Relaxed structures: K2CaTiSe4

The Ca and Ti atoms of K2CaTiSe4 were arranged in different patterns on the sites that they share. All patterns used one cell of 24 atoms with 6 of these sites, and the atoms and the lattice relaxed.

K2CaTiSe4 (P-1), P2/m order, relaxed in r2SCAN (VASP):
{"group": "P-1", "cell": {"a": 4.005, "b": 7.125, "c": 7.862, "alpha": 73.43, "beta": 89.98, "gamma": 89.97}, "sites": [["Ca", "1f", 0.5, 0, 0.5], ["K", "1a", 0, 0, 0], ["K", "1e", 0.5, 0.5, 0], ["Se", "2i", 0, 0.2683, 0.3015], ["Se", "2i", 0.5, 0.2947, 0.6916], ["Ti", "1g", 0, 0.5, 0.5]]}

K2CaTiSe4 (P-1), P2/m order, relaxed in PBEsol (VASP):
{"group": "P-1", "cell": {"a": 3.942, "b": 7.055, "c": 7.802, "alpha": 73.65, "beta": 89.96, "gamma": 89.95}, "sites": [["Ca", "1f", 0.5, 0, 0.5], ["K", "1a", 0, 0, 0], ["K", "1e", 0.5, 0.5, 0], ["Se", "2i", 0, 0.268, 0.3006], ["Se", "2i", 0.5, 0.2954, 0.6914], ["Ti", "1g", 0, 0.5, 0.5]]}

K2CaTiSe4 (P-1), P-1 order, relaxed in PBEsol (VASP):
{"group": "P-1", "cell": {"a": 8.112, "b": 8.803, "c": 10.45, "alpha": 69.47, "beta": 79.44, "gamma": 63.15}, "sites": [["Ca", "1g", 0, 0.5, 0.5], ["Ca", "2i", 0.1701, 0.4984, 0.8373], ["K", "1b", 0, 0, 0.5], ["K", "1f", 0.5, 0, 0.5], ["K", "2i", 0.17, 0.0065, 0.813], ["K", "2i", 0.3314, 0.0021, 0.1481], ["Se", "2i", 0.0458, 0.7087, 0.0269], ["Se", "2i", 0.1739, 0.2925, 0.3071], ["Se", "2i", 0.2194, 0.69, 0.337], ["Se", "2i", 0.3409, 0.2984, 0.6482], ["Se", "2i", 0.3815, 0.6876, 0.6685], ["Se", "2i", 0.4934, 0.3106, 0.0036], ["Ti", "1h", 0.5, 0.5, 0.5], ["Ti", "2i", 0.3248, 0.4941, 0.1676]]}

K2CaTiSe4 (P1), relaxed in PBEsol (VASP):
24
Lattice="6.9741 -4.0197 -0.0574 -2.2814 4.018 7.531 -6.9624 -8.0155 0.051" pbc="T T T"
K -0.019 -4.161 0.014
K 6.86 -4.065 0.007
Se 4.397 -4.043 2.152
Se 1.264 -2.209 2.178
Se -2.102 -7.755 2.264
Se -5.673 -5.741 2.319
Se -2.376 -4.086 2.279
Se 1.173 -6.053 2.453
Ti -4.374 -3.998 3.585
Ti 2.383 -3.924 3.654
Ca -4.61 -8.004 3.819
Ca -1.118 -1.954 3.815
Ca -1.174 1.981 3.802
Ti -1.077 -6.201 3.918
Se 0.127 -4.22 5.069
Se -3.691 -2.066 5.136
Se -3.303 -5.758 5.206
Se 3.321 -2.325 5.279
Se -7.031 -3.843 5.374
Se 0.061 0.043 5.463
K -5.692 -5.873 7.536
K -2.169 -3.877 7.468
K 1.08 -2.09 7.495
K -5.776 -1.966 7.542
